Relaxed structures: Ba2CaTaO6

In Ba2CaTaO6, a fraction x of the Ba atoms was replaced by Sr. Every composition used one cell of 10 atoms with 2 of these sites, and the atoms and the lattice relaxed.

BaSrCaTaO6 (Cm), relaxed in PBEsol (VASP):
{"group": "Cm", "cell": {"a": 10.194, "b": 5.885, "c": 5.962, "beta": 125.01}, "sites": [["Ba", "2a", 0.2511, 0.5, 0.2549], ["Ca", "2a", 0.002, 0, 0.0016], ["O", "2a", 0.2309, 0.5, 0.8025], ["O", "2a", 0.2712, 0, 0.1745], ["O", "4b", 0.0471, 0.2557, 0.3274], ["O", "4b", 0.453, 0.2272, 0.6927], ["Sr", "2a", 0.2471, 0, 0.7307], ["Ta", "2a", 0.4976, 0, 0.4956]]}

Sr2CaTaO6 (C2/m), unstable to distortion according to a learned potential, relaxed in PBEsol (VASP):
{"group": "C2/m", "cell": {"a": 10.062, "b": 5.839, "c": 5.886, "beta": 124.56}, "sites": [["Ca", "2a", 0, 0, 0], ["O", "4i", 0.2281, 0.5, 0.8277], ["O", "8j", 0.0569, 0.263, 0.3271], ["Sr", "4i", 0.2467, 0, 0.7292], ["Ta", "2d", 0, 0.5, 0.5]]}
